Relaxed structures: NiCu3

Films of NiCu3 with (11-20) faces were cut to different thicknesses. Each has the bulk's composition, and bare surfaces. Indices refer to the conventional cell of the ordered crystal (R-3m). On the cubic axes of the simpler crystal in which Ni and Cu aren't told apart, (11-20) is of the type {110}. The in-plane lattice was held at the bulk's, and all atoms relaxed.

NiCu3 (R-3m), relaxed in LDA:
{"group": "R-3m", "cell": {"a": 2.464, "c": 24.222}, "sites": [["Cu", "3b", 0, 0, 0.5], ["Cu", "6c", 0, 0, 0.251], ["Ni", "3a", 0, 0, 0]]}

The (11-20) surface of NiCu3 (R-3m), 3.7 Å film, relaxed in LDA:
12
Lattice="8.1985 0 0 -0.7408 4.2037 0 0 0 15.4644" pbc="T T F"
Cu 4.099 0 6.543
Cu 1.838 1.078 6.549
Cu 5.62 3.126 6.549
Ni -0.37 2.102 6.628
Ni 0 0 7.732
Cu 5.974 1.009 7.732
Cu 3.729 2.102 7.732
Cu 1.484 3.195 7.732
Ni -0.37 2.102 8.836
Cu 4.099 0 8.921
Cu 1.838 1.078 8.915
Cu 5.62 3.126 8.915

The (11-20) surface of NiCu3 (R-3m), 4.9 Å film, relaxed in LDA:
16
Lattice="8.1985 0 0 -0.7408 4.2037 0 0 0 16.6966" pbc="T T F"
Cu 4.099 0 6.576
Cu 1.825 1.049 6.573
Ni -0.37 2.102 6.646
Cu 5.633 3.154 6.573
Ni 0 0 7.724
Cu 5.975 1.034 7.675
Cu 3.729 2.102 7.668
Cu 1.482 3.169 7.675
Cu 4.099 0 9.028
Cu 1.853 1.067 9.021
Ni -0.37 2.102 8.972
Cu 5.605 3.136 9.021
Ni 0 0 10.051
Cu 6.004 1.052 10.123
Cu 3.729 2.102 10.121
Cu 1.454 3.151 10.123

The (11-20) surface of NiCu3 (R-3m), 6.2 Å film, relaxed in LDA:
20
Lattice="8.1985 0 0 -0.7408 4.2037 0 0 0 17.9288" pbc="T T F"
Cu 4.099 0 6.548
Cu 1.829 1.058 6.556
Cu 5.629 3.146 6.556
Ni -0.37 2.102 6.674
Ni 0 0 7.728
Cu 5.972 1.026 7.689
Cu 3.729 2.102 7.674
Cu 1.485 3.178 7.689
Cu 4.099 0 8.964
Cu 1.848 1.074 8.964
Ni -0.37 2.102 8.964
Cu 5.61 3.129 8.964
Ni 0 0 10.2
Cu 5.972 1.026 10.24
Cu 1.485 3.178 10.24
Cu 3.729 2.102 10.255
Ni -0.37 2.102 11.255
Cu 4.099 0 11.381
Cu 1.829 1.058 11.373
Cu 5.629 3.146 11.373

The (11-20) surface of NiCu3 (R-3m), 7.4 Å film, relaxed in LDA:
24
Lattice="8.1985 0 0 -0.7408 4.2037 0 0 0 19.1611" pbc="T T F"
Cu 4.099 0 6.555
Cu 1.821 1.046 6.564
Cu 5.637 3.157 6.564
Ni -0.37 2.102 6.674
Cu 5.974 1.034 7.685
Cu 3.729 2.102 7.672
Cu 1.484 3.17 7.685
Ni 0 0 7.756
Cu 4.099 0 8.975
Cu 1.846 1.067 8.979
Ni -0.37 2.102 8.981
Cu 5.612 3.137 8.979
Ni 0 0 10.18
Cu 5.982 1.035 10.182
Cu 3.729 2.102 10.186
Cu 1.476 3.169 10.182
Ni -0.37 2.102 11.405
Cu 4.099 0 11.489
Cu 1.855 1.068 11.476
Cu 5.603 3.136 11.476
Ni 0 0 12.487
Cu 6.007 1.056 12.597
Cu 3.729 2.102 12.606
Cu 1.45 3.148 12.597
